Relaxed structures: In2Ge2O7

Biaxial strain was applied to In2Ge2O7 in the (001) plane. Positive strain is tensile. The atoms and the rest of the lattice relaxed, so that the only stress is the imposed one.

In2Ge2O7 (C2/m), -1.5% biaxial strain in the (001) plane, relaxed in PBEsol (VASP):
{"group": "C2/m", "cell": {"a": 6.558, "b": 8.736, "c": 5.028, "beta": 101.2}, "sites": [["Ge", "4i", 0.2411, 0, 0.4086], ["In", "4g", 0, 0.3059, 0], ["O", "2c", 0, 0, 0.5], ["O", "4i", 0.0853, 0.5, 0.2747], ["O", "8j", 0.242, 0.1687, 0.2154]]}

In2Ge2O7 (C2/m), +1.5% biaxial strain in the (001) plane, relaxed in PBEsol (VASP):
{"group": "C2/m", "cell": {"a": 6.758, "b": 9.002, "c": 4.895, "beta": 102.87}, "sites": [["Ge", "4i", 0.232, 0, 0.403], ["In", "4g", 0, 0.3082, 0], ["O", "2c", 0, 0, 0.5], ["O", "4i", 0.0891, 0.5, 0.273], ["O", "8j", 0.2385, 0.1646, 0.2083]]}

In2Ge2O7 (C2/m), +3% biaxial strain in the (001) plane, relaxed in PBEsol (VASP):
{"group": "C2/m", "cell": {"a": 6.858, "b": 9.135, "c": 4.829, "beta": 103.6}, "sites": [["Ge", "4i", 0.2276, 0, 0.3996], ["In", "4g", 0, 0.3093, 0], ["O", "2c", 0, 0, 0.5], ["O", "4i", 0.0909, 0.5, 0.2729], ["O", "8j", 0.2361, 0.1628, 0.2044]]}

In2Ge2O7 (C2/m), +3% biaxial strain in the (001) plane, other dimensions held, relaxed in PBEsol (VASP):
{"group": "C2/m", "cell": {"a": 6.858, "b": 9.135, "c": 4.967, "beta": 102.41}, "sites": [["Ge", "4i", 0.2301, 0, 0.4026], ["In", "4g", 0, 0.3097, 0], ["O", "2c", 0, 0, 0.5], ["O", "4i", 0.0926, 0.5, 0.2757], ["O", "8j", 0.2366, 0.1622, 0.2046]]}
